Relaxed structures: AsP3

Biaxial strain was applied to AsP3 in the (0001) plane. Positive strain is tensile. The atoms and the rest of the lattice relaxed, so that the only stress is the imposed one.

AsP3 (R3m), relaxed in r2SCAN+D3(BJ) (VASP):
{"group": "R3m", "cell": {"a": 3.432, "c": 23.089}, "sites": [["As", "3a", 0, 0, 0.9825], ["P", "3a", 0, 0, 0.1673], ["P", "3a", 0, 0, 0.3708], ["P", "3a", 0, 0, 0.5495]]}

AsP3 (R3m), -0.75% biaxial strain in the (0001) plane, relaxed in r2SCAN+D3(BJ) (VASP):
{"group": "R3m", "cell": {"a": 3.406, "c": 25.48}, "sites": [["As", "3a", 0, 0, 0.0077], ["P", "3a", 0, 0, 0.4598], ["P", "3a", 0, 0, 0.6236], ["P", "3a", 0, 0, 0.8388]]}

AsP3 (R3m), -0.75% biaxial strain in the (0001) plane, relaxed in rev-vdW-DF2 (VASP) (doubtful: it relaxed to a cell whose proportions differ from the given one's by over 8%):
{"group": "R3m", "cell": {"a": 3.439, "c": 23.216}, "sites": [["As", "3a", 0, 0, 0.9838], ["P", "3a", 0, 0, 0.1645], ["P", "3a", 0, 0, 0.3736], ["P", "3a", 0, 0, 0.5482]]}

AsP3 (R3m), -1.5% biaxial strain in the (0001) plane, relaxed in r2SCAN+D3(BJ) (VASP):
{"group": "R3m", "cell": {"a": 3.381, "c": 26.433}, "sites": [["As", "3a", 0, 0, 0.9942], ["P", "3a", 0, 0, 0.1605], ["P", "3a", 0, 0, 0.3769], ["P", "3a", 0, 0, 0.5385]]}

AsP3 (R3m), -1.5% biaxial strain in the (0001) plane, relaxed in rev-vdW-DF2 (VASP) (doubtful: it relaxed to a cell whose proportions differ from the given one's by over 8%):
{"group": "R3m", "cell": {"a": 3.413, "c": 23.963}, "sites": [["As", "3a", 0, 0, 0.9871], ["P", "3a", 0, 0, 0.1622], ["P", "3a", 0, 0, 0.3757], ["P", "3a", 0, 0, 0.5451]]}

AsP3 (R3m), -2.25% biaxial strain in the (0001) plane, relaxed in r2SCAN+D3(BJ) (VASP):
{"group": "R3m", "cell": {"a": 3.355, "c": 27.709}, "sites": [["As", "3a", 0, 0, 0.0041], ["P", "3a", 0, 0, 0.463], ["P", "3a", 0, 0, 0.6233], ["P", "3a", 0, 0, 0.8395]]}

AsP3 (R3m), -2.25% biaxial strain in the (0001) plane, relaxed in rev-vdW-DF2 (VASP) (doubtful: it relaxed to a cell whose proportions differ from the given one's by over 8%):
{"group": "R3m", "cell": {"a": 3.387, "c": 24.944}, "sites": [["As", "3a", 0, 0, 0.0092], ["P", "3a", 0, 0, 0.4585], ["P", "3a", 0, 0, 0.6222], ["P", "3a", 0, 0, 0.84]]}

AsP3 (R3m), -2.25% biaxial strain in the (0001) plane, other dimensions held, relaxed in r2SCAN+D3(BJ) (VASP):
{"group": "R3m", "cell": {"a": 3.355, "c": 23.095}, "sites": [["As", "3a", 0, 0, 0.0147], ["P", "3a", 0, 0, 0.4534], ["P", "3a", 0, 0, 0.6254], ["P", "3a", 0, 0, 0.8365]]}

AsP3 (R3m), -2.25% biaxial strain in the (0001) plane, other dimensions held, relaxed in rev-vdW-DF2 (VASP):
{"group": "R3m", "cell": {"a": 3.387, "c": 22.907}, "sites": [["As", "3a", 0, 0, 0.0153], ["P", "3a", 0, 0, 0.4528], ["P", "3a", 0, 0, 0.6239], ["P", "3a", 0, 0, 0.8379]]}
